Relaxed structures: MgMoN2

The amount of Sc in MgMoN2 was varied, by putting it in place of one Mg atom in cells of 32 and 16 atoms. In each cell the atoms and the lattice relaxed.

Sc substituting for Mg in MgMoN2 (P63/mmc), 12.5% Sc, spin-polarized, relaxed in r2SCAN (our DFT code):
{"group": "P-3m1", "cell": {"a": 5.863, "c": 10.505}, "sites": [["Mg", "1b", 0, 0, 0.5], ["Mg", "3e", 0, 0.5, 0], ["Mg", "3f", 0, 0.5, 0.5], ["Mo", "2d", "1/3", "2/3", 0.7497], ["Mo", "6i", 0.1672, 0.3343, 0.2503], ["N", "2d", "1/3", "2/3", 0.1277], ["N", "2d", "1/3", "2/3", 0.3725], ["N", "6i", 0.1666, 0.3333, 0.6277], ["N", "6i", 0.168, 0.3359, 0.8725], ["Sc", "1a", 0, 0, 0]]}

Sc substituting for Mg in MgMoN2 (P63/mmc), 12.5% Sc, spin-polarized, relaxed in PBEsol (our DFT code):
{"group": "P-3m1", "cell": {"a": 5.832, "c": 10.499}, "sites": [["Mg", "1b", 0, 0, 0.5], ["Mg", "3e", 0, 0.5, 0], ["Mg", "3f", 0, 0.5, 0.5], ["Mo", "2d", "1/3", "2/3", 0.75], ["Mo", "6i", 0.1671, 0.3341, 0.25], ["N", "2d", "1/3", "2/3", 0.128], ["N", "2d", "1/3", "2/3", 0.3717], ["N", "6i", 0.1666, 0.3331, 0.6284], ["N", "6i", 0.168, 0.3359, 0.872], ["Sc", "1a", 0, 0, 0]]}

Sc substituting for Mg in MgMoN2 (P63/mmc), 12.5% Sc, spin-polarized, relaxed in optPBE-vdW (VASP):
{"group": "P-3m1", "cell": {"a": 5.905, "c": 10.582}, "sites": [["Mg", "1b", 0, 0, 0.5], ["Mg", "3e", 0, 0.5, 0], ["Mg", "3f", 0, 0.5, 0.5], ["Mo", "2d", "1/3", "2/3", 0.7496], ["Mo", "6i", 0.1672, 0.3344, 0.2503], ["N", "2d", "1/3", "2/3", 0.1272], ["N", "2d", "1/3", "2/3", 0.3729], ["N", "6i", 0.1666, 0.3332, 0.6273], ["N", "6i", 0.1682, 0.3363, 0.8727], ["Sc", "1a", 0, 0, 0]]}

Sc substituting for Mg in MgMoN2 (P63/mmc), 25% Sc, relaxed in r2SCAN (our DFT code) (doubtful):
16
Lattice="2.9313 0 0 -1.4657 2.5386 0 0 0 21.1793" pbc="T T T"
Sc 0 0 0
N 1.466 0.846 1.371
Mo 0 1.692 2.694
N 1.466 0.846 3.991
Mg 0 0 5.341
N 0 1.692 6.675
Mo 1.466 0.846 7.963
N 0 1.692 9.25
Mg 0 0 10.59
N 1.466 0.846 11.929
Mo 0 1.692 13.216
N 1.466 0.846 14.505
Mg 0 0 15.838
N 0 1.692 17.188
Mo 1.466 0.846 18.485
N 0 1.692 19.808

Sc substituting for Mg in MgMoN2 (P63/mmc), 25% Sc, relaxed in PBEsol (our DFT code) (doubtful: the k-mesh, or the interpolation on it, may be too coarse):
16
Lattice="2.911 0 0 -1.4555 2.521 0 0 0 21.2069" pbc="T T T"
Sc 0 0 0
N 1.455 0.84 1.414
Mo 0 1.681 2.7
N 1.455 0.84 3.997
Mg 0 0 5.358
N 0 1.681 6.697
Mo 1.455 0.84 7.979
N 0 1.681 9.258
Mg 0 0 10.603
N 1.455 0.84 11.949
Mo 0 1.681 13.228
N 1.455 0.84 14.51
Mg 0 0 15.848
N 0 1.681 17.21
Mo 1.455 0.84 18.507
N 0 1.681 19.793

Sc substituting for Mg in MgMoN2 (P63/mmc), 25% Sc, relaxed in optPBE-vdW (VASP) (doubtful: the k-mesh, or the interpolation on it, may be too coarse):
16
Lattice="2.9517 0 0 -1.4759 2.5563 0 0 0 21.3456" pbc="T T T"
Sc 0 0 0
N 1.476 0.852 1.389
Mo 0 1.704 2.72
N 1.476 0.852 4.032
Mg 0 0 5.388
N 0 1.704 6.726
Mo 1.476 0.852 8.028
N 0 1.704 9.328
Mg 0 0 10.673
N 1.476 0.852 12.018
Mo 0 1.704 13.317
N 1.476 0.852 14.619
Mg 0 0 15.957
N 0 1.704 17.313
Mo 1.476 0.852 18.625
N 0 1.704 19.957

Sc substituting for Mg in MgMoN2 (P63/mmc), 25% Sc, relaxed in HSE06 (our DFT code) (doubtful: the k-mesh, or the interpolation on it, may be too coarse):
16
Lattice="2.9115 0 0 -1.4557 2.5214 0 0 0 21.1246" pbc="T T T"
Sc 0 0 0
N 1.456 0.84 1.397
Mo 0 1.681 2.689
N 1.456 0.84 3.973
Mg 0 0 5.329
N 0 1.681 6.672
Mo 1.456 0.84 7.945
N 0 1.681 9.216
Mg 0 0 10.562
N 1.456 0.84 11.908
Mo 0 1.681 13.18
N 1.456 0.84 14.453
Mg 0 0 15.796
N 0 1.681 17.152
Mo 1.456 0.84 18.436
N 0 1.681 19.728
